Relaxed structures: MgCd3SeTe3

In MgCd3SeTe3, every Mg atom was replaced by Be, Zn or Sn. Each began in the structure of MgCd3SeTe3, and the atoms and the lattice relaxed within its symmetry.

MgCd3SeTe3 (Amm2), relaxed in WC (SIESTA):
{"group": "Amm2", "cell": {"a": 4.529, "b": 9.043, "c": 12.762}, "sites": [["Cd", "2a", 0, 0, 0.5086], ["Cd", "4e", 0.5, 0.2395, 0.7456], ["Mg", "2a", 0, 0, 0.0005], ["Se", "2b", 0.5, 0, 0.6234], ["Te", "2b", 0.5, 0, 0.125], ["Te", "4d", 0, 0.25, 0.8757]]}

ZnCd3SeTe3 (Amm2), relaxed in HSE06 (VASP):
{"group": "Amm2", "cell": {"a": 4.484, "b": 8.986, "c": 12.723}, "sites": [["Cd", "2a", 0, 0, 0.508], ["Cd", "4e", 0.5, 0.2422, 0.7456], ["Se", "2b", 0.5, 0, 0.6243], ["Te", "2b", 0.5, 0, 0.1163], ["Te", "4d", 0, 0.2417, 0.8802], ["Zn", "2a", 0, 0, 0.9999]]}

ZnCd3SeTe3 (Amm2), relaxed in PBEsol (VASP):
{"group": "Amm2", "cell": {"a": 4.437, "b": 8.896, "c": 12.591}, "sites": [["Cd", "2a", 0, 0, 0.5076], ["Cd", "4e", 0.5, 0.2425, 0.7456], ["Se", "2b", 0.5, 0, 0.6242], ["Te", "2b", 0.5, 0, 0.1159], ["Te", "4d", 0, 0.2411, 0.8804], ["Zn", "2a", 0, 0, 0.0002]]}

SnCd3SeTe3 (Amm2), unstable to distortion according to a learned potential, relaxed in PBEsol (VASP):
{"group": "Amm2", "cell": {"a": 4.49, "b": 10.449, "c": 10.77}, "sites": [["Cd", "2a", 0, 0, 0.5504], ["Cd", "4e", 0.5, 0.2248, 0.2401], ["Se", "2b", 0.5, 0, 0.6855], ["Sn", "2a", 0, 0, 0.9064], ["Te", "2b", 0.5, 0, 0.0899], ["Te", "4d", 0, 0.2128, 0.3938]]}

SnCd3SeTe3 (Amm2), unstable to distortion according to a learned potential, relaxed in r2SCAN (VASP):
{"group": "Amm2", "cell": {"a": 4.534, "b": 10.544, "c": 10.998}, "sites": [["Cd", "2a", 0, 0, 0.5477], ["Cd", "4e", 0.5, 0.2273, 0.2411], ["Se", "2b", 0.5, 0, 0.6799], ["Sn", "2a", 0, 0, 0.9139], ["Te", "2b", 0.5, 0, 0.0932], ["Te", "4d", 0, 0.212, 0.3915]]}
